Crystal record: Ta2NbGe3Si3 (C2)

The starting structure is that of TaSi2 (P6_222), with 1/3 of the Ta replaced by Nb and 1/2 of the Si replaced by Ge in one ordered arrangement.

How was it computed?
We optimised the atoms and lattice with plane-wave PBEsol in GPAW, keeping the symmetry. For comparison we relaxed it with the machine-learned potential PET-OMat-S.

Computing times, on virtual CPUs of a shared server
Method | k-points | One run
PBEsol (GPAW) | 7×7×5 | 57 s on 8 CPUs
PET-OMat-S | n/a | under 1 s on 1 CPU
One run is the wall time to compute the 9-atom cell from scratch, at fixed geometry with those k-points, plus any analysis of its bands, orbitals and charges, which differs between methods.

The density of states is a broadened average over interpolated bands, and can be 20% or more from the value at the Fermi level itself.

Where are the atoms?
data_Ta2NbGe3Si3
_symmetry_space_group_name_H-M 'C2'
_symmetry_Int_Tables_number 5
_cell_length_a 4.852
_cell_length_b 8.418
_cell_length_c 6.655
_cell_angle_alpha 90
_cell_angle_beta 90.13
_cell_angle_gamma 90
loop_
_atom_site_label
_atom_site_fract_x
_atom_site_fract_y
_atom_site_fract_z
Si1 0 0.1604 0.5
Si2 0.2394 0.0821 0.1723
Ge1 0 0.8369 0.5
Ge2 0.2537 0.4212 0.1628
Nb1 0 0.5011 0.5
Ta1 0.2514 0.7475 0.1655

What does the calculation predict?
Property | Method and value
Formation energy (eV/atom) | PBEsol gives −0.472, PET-OMat-S gives −0.360
Volume per atom (Å³) | PBEsol gives 15.10, PET-OMat-S gives 15.58
Bulk modulus (GPa) | PET-OMat-S gives 165
Density of states at E_F (states/eV per atom) | PBEsol gives 0.37

It has no band gap in PBEsol, and the states at the Fermi level are mainly Ta d and Nb d.

What is known of its stability?
At 0 K, PET-OMat-S finds no imaginary vibration in a supercell of 72 atoms.